Relaxed structures: Cd4Se3Te

One point defect at a time was put into Cd4Se3Te: Cd vacancy (site 2 of 4); Te-on-Cd antisite (site 3 of 4). The perfect cell has 32 atoms. Its lattice was held, and the atoms relaxed.

Cd4Se3Te (Pm), relaxed in r2SCAN+rVV10:
{"group": "Pm", "cell": {"a": 7.167, "b": 4.391, "c": 7.594, "beta": 90.03}, "sites": [["Cd", "1a", 0.0218, 0, 0.8346], ["Cd", "1a", 0.4907, 0, 0.18], ["Cd", "1b", 0.4922, 0.5, 0.6525], ["Cd", "1b", 0.9943, 0.5, 0.3328], ["Se", "1a", 0.121, 0, 0.1728], ["Se", "1b", 0.124, 0.5, 0.6617], ["Se", "1b", 0.6235, 0.5, 0.3298], ["Te", "1a", 0.6291, 0, 0.8358]]}

A neutral Cd vacancy (site 2 of 4) in Cd4Se3Te (Pm), 32-atom cell, relaxed in r2SCAN:
31
Lattice="-7.2025 0 7.6374 7.2059 0 7.6406 7.2042 8.8315 0.0016" pbc="T T T"
Te 4.541 4.439 1.248
Cd 7.423 8.742 1.292
Se 0.882 2.196 2.588
Cd 3.533 2.224 2.672
Cd 3.515 6.624 2.761
Se -2.702 2.201 5.133
Se 4.502 2.215 5.135
Se 4.638 6.624 5.101
Cd 0.019 2.144 5.167
Cd 3.557 4.506 6.205
Cd 3.557 8.741 6.205
Cd 3.437 0.017 6.257
Se 0.88 4.428 6.32
Se 8.033 4.51 6.271
Se 8.033 8.737 6.271
Cd 0.207 0.032 8.812
Cd 7.411 4.383 8.814
Te 4.535 4.42 8.893
Cd 0.22 4.505 8.93
Te 4.535 8.827 8.893
Te 11.747 8.808 8.888
Se 0.883 2.22 10.227
Se 8.076 6.624 10.193
Cd 3.535 2.192 10.311
Se 0.843 6.624 10.349
Cd 3.444 6.624 10.305
Cd 7.156 6.624 12.717
Cd 0.02 2.272 12.806
Se 4.479 6.624 12.759
Cd 3.439 4.398 13.896
Se 8.086 8.819 13.96

A neutral Cd vacancy (site 2 of 4) in Cd4Se3Te (Pm), 32-atom cell, relaxed in PBEsol:
31
Lattice="-7.1396 0 7.5648 7.143 0 7.568 7.1413 8.7548 0.0016" pbc="T T T"
Te 4.505 4.404 1.235
Cd 7.359 8.656 1.285
Se 0.874 2.175 2.56
Cd 3.507 2.205 2.644
Cd 3.484 6.566 2.741
Se 4.64 6.566 5.05
Cd 0.025 2.123 5.122
Se -2.676 2.181 5.089
Se 4.466 2.196 5.091
Cd 3.531 4.476 6.143
Cd 3.531 8.656 6.143
Cd 3.397 0.021 6.203
Se 7.946 4.503 6.19
Se 7.946 8.629 6.19
Se 0.876 4.392 6.261
Cd 0.205 0.035 8.72
Cd 7.346 4.342 8.722
Te 4.497 4.385 8.808
Cd 0.219 4.476 8.849
Te 4.497 8.747 8.808
Te 11.648 8.728 8.803
Se 0.876 2.202 10.127
Se 8.004 6.566 10.092
Cd 3.509 2.172 10.211
Cd 3.405 6.566 10.203
Se 0.819 6.566 10.292
Se 4.431 6.566 12.642
Cd 7.086 6.566 12.594
Cd 0.027 2.254 12.689
Cd 3.398 4.356 13.77
Se 8.019 8.74 13.829

A neutral Cd vacancy (site 2 of 4) in Cd4Se3Te (Pm), 32-atom cell, relaxed in r2SCAN+rVV10:
31
Lattice="-7.1655 0 7.5928 7.169 0 7.5961 7.1673 8.7826 0.0017" pbc="T T T"
Te 4.521 4.415 1.232
Cd 7.393 8.686 1.295
Se 0.871 2.191 2.57
Cd 3.513 2.215 2.657
Cd 3.51 6.587 2.754
Cd 0.02 2.129 5.142
Se -2.689 2.193 5.109
Se 4.479 2.198 5.11
Se 4.676 6.587 5.069
Cd 3.398 0.013 6.215
Cd 3.552 4.493 6.162
Se 7.966 4.526 6.205
Se 7.966 8.648 6.205
Cd 3.552 8.681 6.162
Se 0.886 4.403 6.288
Cd 0.21 0.024 8.747
Cd 7.377 4.368 8.748
Te 4.511 4.402 8.845
Te 4.511 8.772 8.845
Te 11.69 8.759 8.828
Cd 0.227 4.488 8.888
Se 8.044 6.587 10.136
Se 0.873 2.2 10.164
Cd 3.515 2.177 10.251
Se 0.81 6.587 10.344
Cd 3.403 6.587 10.251
Cd 7.119 6.587 12.646
Cd 0.022 2.263 12.737
Se 4.457 6.587 12.687
Cd 3.4 4.379 13.81
Se 8.055 8.77 13.884

A neutral Te-on-Cd antisite (site 3 of 4) in Cd4Se3Te (Pm), 32-atom cell, spin-polarized, relaxed in r2SCAN:
32
Lattice="-7.2025 0 7.6374 7.2059 0 7.6406 7.2042 8.8315 0.0016" pbc="T T T"
Cd 7.374 8.821 1.226
Te 4.546 4.576 1.334
Se 0.907 2.213 2.521
Cd 3.563 2.335 2.65
Te 2.983 6.624 3.356
Cd -0.018 2.238 5.023
Se -2.683 2.187 5.115
Se 4.521 2.229 5.117
Cd 7.448 6.624 5.055
Se 4.818 6.624 5.439
Se 0.969 0.071 6.246
Se 8.173 4.345 6.248
Cd -3.654 0.001 6.28
Cd 3.63 0.039 6.333
Se 0.879 4.446 6.264
Cd 3.55 4.414 6.281
Cd 0.064 0.133 8.729
Cd 7.269 4.282 8.731
Te -2.737 0.085 8.92
Te 4.468 4.331 8.922
Cd 0.171 4.426 8.864
Te 11.751 8.672 8.975
Se 7.662 6.624 9.984
Se 0.909 2.202 10.16
Se 0.986 6.624 10.152
Cd 3.565 2.081 10.289
Cd 3.641 6.624 10.275
Cd -0.017 2.178 12.662
Cd 7.105 6.624 12.664
Se 4.456 6.624 12.779
Se 8.085 8.801 13.905
Cd 3.632 4.376 13.972

A neutral Te-on-Cd antisite (site 3 of 4) in Cd4Se3Te (Pm), 32-atom cell, spin-polarized, relaxed in PBEsol (doubtful):
32
Lattice="-7.1396 0 7.5648 7.143 0 7.568 7.1413 8.7548 0.0016" pbc="T T T"
Cd 7.301 8.748 1.207
Te 4.497 4.595 1.359
Se 0.905 2.192 2.492
Cd 3.541 2.329 2.615
Te 2.943 6.566 3.367
Cd -0.012 2.215 4.971
Cd 7.402 6.566 4.993
Se -2.655 2.182 5.065
Se 4.486 2.196 5.067
Se 4.793 6.566 5.423
Cd -3.628 0.008 6.19
Se 0.966 0.067 6.189
Se 8.108 4.31 6.19
Se 0.865 4.412 6.195
Cd 3.514 4.369 6.191
Cd 3.608 0.035 6.298
Cd 0.054 0.136 8.648
Cd 7.195 4.242 8.65
Te -2.722 0.093 8.819
Te 4.419 4.285 8.821
Cd 0.162 4.384 8.771
Te 11.64 8.537 8.927
Se 7.583 6.566 9.891
Se 0.988 6.566 10.04
Se 0.907 2.185 10.058
Cd 3.543 2.048 10.181
Cd 3.621 6.566 10.167
Cd -0.01 2.163 12.538
Cd 7.032 6.566 12.536
Se 4.408 6.566 12.659
Se 8.008 8.72 13.763
Cd 3.61 4.342 13.864

A neutral Te-on-Cd antisite (site 3 of 4) in Cd4Se3Te (Pm), 32-atom cell, spin-polarized, relaxed in r2SCAN+rVV10:
32
Lattice="-7.1655 0 7.5928 7.169 0 7.5961 7.1673 8.7826 0.0017" pbc="T T T"
Cd 7.34 8.773 1.214
Te 4.523 4.574 1.353
Se 0.901 2.204 2.501
Cd 3.543 2.331 2.645
Te 2.944 6.587 3.357
Cd -0.023 2.227 4.987
Cd 7.428 6.587 5.012
Se -2.67 2.174 5.098
Se 4.497 2.218 5.1
Se 4.811 6.587 5.412
Se 0.973 0.074 6.196
Se 8.14 4.317 6.198
Se 0.868 4.424 6.221
Cd 3.525 4.401 6.241
Cd 3.525 8.773 6.241
Cd 3.62 0.041 6.317
Cd 0.061 0.138 8.659
Cd 7.228 4.254 8.661
Cd 0.175 4.401 8.807
Te -2.726 0.094 8.868
Te 4.442 4.297 8.87
Te 11.692 8.6 8.949
Se 7.608 6.587 9.907
Se 0.903 2.187 10.095
Se 0.996 6.587 10.079
Cd 3.545 2.06 10.239
Cd 3.639 6.587 10.216
Cd -0.021 2.164 12.581
Cd 7.06 6.587 12.576
Se 4.427 6.587 12.717
Se 8.037 8.75 13.817
Cd 3.621 4.35 13.912
